Relaxed structures: Li2GeTe3

The Ge and Li atoms of Li2GeTe3 were arranged in different patterns on the sites that they share. All patterns used one cell of 12 atoms with 6 of these sites, and the atoms and the lattice relaxed.

Li2GeTe3 (Cm), Imm2 order, relaxed in PBEsol (GPAW):
{"group": "Cm", "cell": {"a": 7.692, "b": 13.008, "c": 4.256, "beta": 123.59}, "sites": [["Ge", "2a", 0.0357, 0, 0.0357], ["Li", "4b", 0.4995, 0.1642, 0.9994], ["Te", "2a", 0.2762, 0.5, 0.2763], ["Te", "4b", 0.2453, 0.1656, 0.2453]]}

Li2GeTe3 (started in Cm), Imm2 order, relaxed in r2SCAN (our DFT code):
{"group": "Imm2", "cell": {"a": 4.292, "b": 13.186, "c": 6.446}, "sites": [["Ge", "2b", 0, 0.5, 0.964], ["Li", "4d", 0, 0.1658, 0.0005], ["Te", "2a", 0, 0, 0.7227], ["Te", "4d", 0, 0.3366, 0.7554]]}

Li2GeTe3 (P1), relaxed in r2SCAN (our DFT code):
12
Lattice="1.5613 5.9953 3.3628 -3.5313 6.688 -3.4428 -3.8945 0.6053 5.9939" pbc="T T T"
Ge -1.504 8.424 -0.184
Te -3.302 8.739 1.635
Te -3.126 4.562 1.859
Ge -6.888 7.468 2.387
Li -0.91 2.93 2.575
Li -3.12 11.323 2.844
Li -0.799 9.039 3.064
Li -2.88 6.686 3.533
Te -5.677 11.077 4.229
Te -0.215 6.655 4.468
Te -5.517 6.645 4.659
Te -2.981 8.85 6.875

Li2GeTe3 (Cm), Cm order, unstable to distortion according to a learned potential, relaxed in r2SCAN (our DFT code):
{"group": "Cm", "cell": {"a": 7.001, "b": 13.225, "c": 8.007, "beta": 109.07}, "sites": [["Ge", "4b", 0.0231, 0.1687, 0.4789], ["Li", "2a", 0.0666, 0, 0.0427], ["Li", "2a", 0.2069, 0.5, 0.6822], ["Li", "4b", 0.4234, 0.1626, 0.9259], ["Te", "2a", 0.1665, 0.5, 0.0288], ["Te", "2a", 0.2056, 0, 0.4207], ["Te", "4b", 0.0096, 0.1602, 0.7985], ["Te", "4b", 0.1217, 0.3291, 0.3087]]}
